Relaxed structures: Fe2Co3PtNi2

Biaxial strain was applied to Fe2Co3PtNi2 in the (001) plane. Positive strain is tensile. Indices refer to the conventional cell of the ordered crystal (Pmmm). On the tetragonal axes of the simpler crystal in which Co and Ni aren't told apart, (001) is of the type {001}. The atoms and the rest of the lattice relaxed, so that the only stress is the imposed one.

Fe2Co3PtNi2 (Pmmm), -1% biaxial strain in the (001) plane, spin-polarized, relaxed in PBEsol:
{"group": "Pmmm", "cell": {"a": 3.548, "b": 3.562, "c": 7.079}, "sites": [["Co", "1f", 0.5, 0.5, 0], ["Co", "2s", 0.5, 0, 0.2367], ["Fe", "1a", 0, 0, 0], ["Fe", "1c", 0, 0, 0.5], ["Ni", "2r", 0, 0.5, 0.2415], ["Pt", "1h", 0.5, 0.5, 0.5]]}

Fe2Co3PtNi2 (Pmmm), -2% biaxial strain in the (001) plane, spin-polarized, relaxed in PBEsol:
{"group": "Pmmm", "cell": {"a": 3.512, "b": 3.526, "c": 7.165}, "sites": [["Co", "1f", 0.5, 0.5, 0], ["Co", "2s", 0.5, 0, 0.2372], ["Fe", "1a", 0, 0, 0], ["Fe", "1c", 0, 0, 0.5], ["Ni", "2r", 0, 0.5, 0.2419], ["Pt", "1h", 0.5, 0.5, 0.5]]}

Fe2Co3PtNi2 (Pmmm), -3% biaxial strain in the (001) plane, spin-polarized, relaxed in PBEsol:
{"group": "Pmmm", "cell": {"a": 3.476, "b": 3.49, "c": 7.251}, "sites": [["Co", "1f", 0.5, 0.5, 0], ["Co", "2s", 0.5, 0, 0.2377], ["Fe", "1a", 0, 0, 0], ["Fe", "1c", 0, 0, 0.5], ["Ni", "2r", 0, 0.5, 0.2423], ["Pt", "1h", 0.5, 0.5, 0.5]]}

Fe2Co3PtNi2 (Pmmm), -3% biaxial strain in the (001) plane, other dimensions held, spin-polarized, relaxed in PBEsol:
{"group": "Pmmm", "cell": {"a": 3.476, "b": 3.49, "c": 6.993}, "sites": [["Co", "1f", 0.5, 0.5, 0], ["Co", "2s", 0.5, 0, 0.2369], ["Fe", "1a", 0, 0, 0], ["Fe", "1c", 0, 0, 0.5], ["Ni", "2r", 0, 0.5, 0.2412], ["Pt", "1h", 0.5, 0.5, 0.5]]}
